Relaxed structures: Ti2TaNbC4

One point defect at a time was put into Ti2TaNbC4: Ti vacancy (site 2 of 2); Nb vacancy. The perfect cell has 32 atoms. Its lattice was held, and the atoms relaxed.

Ti2TaNbC4 (P2/m), relaxed in PBE (VASP):
{"group": "P2/m", "cell": {"a": 5.395, "b": 3.122, "c": 5.41, "beta": 109.53}, "sites": [["C", "2m", 0.255, 0, 0.7526], ["C", "2n", 0.2544, 0.5, 0.2506], ["Nb", "1f", 0, 0.5, 0.5], ["Ta", "1a", 0, 0, 0], ["Ti", "1e", 0.5, 0.5, 0], ["Ti", "1g", 0.5, 0, 0.5]]}

A neutral Ti vacancy (site 2 of 2) in Ti2TaNbC4 (P2/m), 32-atom cell, relaxed in PBE (VASP):
{"group": "C2/m", "cell": {"a": 12.468, "b": 6.244, "c": 8.825, "beta": 90.17}, "sites": [["C", "4i", 0.0011, 0, 0.7456], ["C", "4i", 0.0027, 0.5, 0.7534], ["C", "4i", 0.2475, 0, 0.7494], ["C", "4i", 0.2496, 0.5, 0.7496], ["C", "8j", 0.1264, 0.2504, 0.5017], ["C", "8j", 0.1267, 0.2569, 0.9988], ["Nb", "8j", 0.1228, 0.248, 0.2435], ["Ta", "2c", 0, 0, 0.5], ["Ta", "2d", 0, 0.5, 0.5], ["Ta", "4i", 0.2417, 0, 0.9986], ["Ti", "2b", 0, 0.5, 0], ["Ti", "4i", 0.2496, 0, 0.5004], ["Ti", "8j", 0.1244, 0.25, 0.7539]]}

A neutral Nb vacancy in Ti2TaNbC4 (P2/m), 32-atom cell, relaxed in PBE (VASP):
{"group": "C2/m", "cell": {"a": 12.468, "b": 6.244, "c": 8.825, "beta": 90.17}, "sites": [["C", "4i", 0.0004, 0, 0.7571], ["C", "4i", 0.0017, 0.5, 0.75], ["C", "4i", 0.2478, 0, 0.7471], ["C", "4i", 0.2498, 0.5, 0.7473], ["C", "8j", 0.1237, 0.2506, 0.999], ["C", "8j", 0.1287, 0.2568, 0.5007], ["Nb", "2d", 0, 0.5, 0.5], ["Nb", "4i", 0.2497, 0, 0.999], ["Ta", "8j", 0.123, 0.2468, 0.257], ["Ti", "2a", 0, 0, 0], ["Ti", "2b", 0, 0.5, 0], ["Ti", "4i", 0.2435, 0, 0.501], ["Ti", "8j", 0.1239, 0.2484, 0.7446]]}
